Relaxed structures: TiNb2Zn6

One point defect at a time was put into TiNb2Zn6: Ti-on-Nb antisite; H interstitial. The perfect cell has 27 atoms. Its lattice was held, and the atoms relaxed.

A neutral Ti-on-Nb antisite in TiNb2Zn6 (P6/mmm), 27-atom cell, relaxed in r2SCAN (VASP):
{"group": "P-6m2", "cell": {"a": 7.303, "c": 8.868}, "sites": [["Nb", "1e", "2/3", "1/3", 0], ["Nb", "2h", "1/3", "2/3", 0.3355], ["Nb", "2i", "2/3", "1/3", 0.3322], ["Ti", "1a", 0, 0, 0], ["Ti", "1c", "1/3", "2/3", 0], ["Ti", "2g", 0, 0, 0.3317], ["Zn", "6m", 0.3322, 0.0004, 0.5], ["Zn", "12o", 0.0006, 0.3329, 0.166]]}

A neutral Ti-on-Nb antisite in TiNb2Zn6 (P6/mmm), 27-atom cell, relaxed in PBEsol (VASP):
{"group": "P-6m2", "cell": {"a": 7.265, "c": 8.796}, "sites": [["Nb", "1e", "2/3", "1/3", 0], ["Nb", "2h", "1/3", "2/3", 0.3354], ["Nb", "2i", "2/3", "1/3", 0.3324], ["Ti", "1a", 0, 0, 0], ["Ti", "1c", "1/3", "2/3", 0], ["Ti", "2g", 0, 0, 0.332], ["Zn", "6m", 0.3322, 0.0004, 0.5], ["Zn", "12o", 0.0006, 0.3329, 0.1661]]}

A neutral H interstitial in TiNb2Zn6 (P6/mmm), 27-atom cell, relaxed in r2SCAN (VASP):
{"group": "Cmmm", "cell": {"a": 7.303, "b": 12.649, "c": 8.868}, "sites": [["H", "2b", 0, 0.5, 0], ["Nb", "4i", 0, 0.3387, 0], ["Nb", "8n", 0, 0.33, 0.3339], ["Ti", "2a", 0, 0, 0], ["Ti", "4k", 0, 0, 0.3348], ["Zn", "4h", 0.1665, 0.5, 0.5], ["Zn", "8o", 0.1711, 0.5, 0.1863], ["Zn", "8q", 0.1667, 0.1654, 0.5], ["Zn", "16r", 0.166, 0.1663, 0.163]]}

A neutral H interstitial in TiNb2Zn6 (P6/mmm), 27-atom cell, relaxed in PBEsol (VASP):
{"group": "Cmmm", "cell": {"a": 7.265, "b": 12.584, "c": 8.796}, "sites": [["H", "2b", 0, 0.5, 0], ["Nb", "4i", 0, 0.3385, 0], ["Nb", "8n", 0, 0.3302, 0.3339], ["Ti", "2a", 0, 0, 0], ["Ti", "4k", 0, 0, 0.3348], ["Zn", "4h", 0.1666, 0.5, 0.5], ["Zn", "8o", 0.1712, 0.5, 0.186], ["Zn", "8q", 0.1667, 0.1655, 0.5], ["Zn", "16r", 0.166, 0.1664, 0.1631]]}
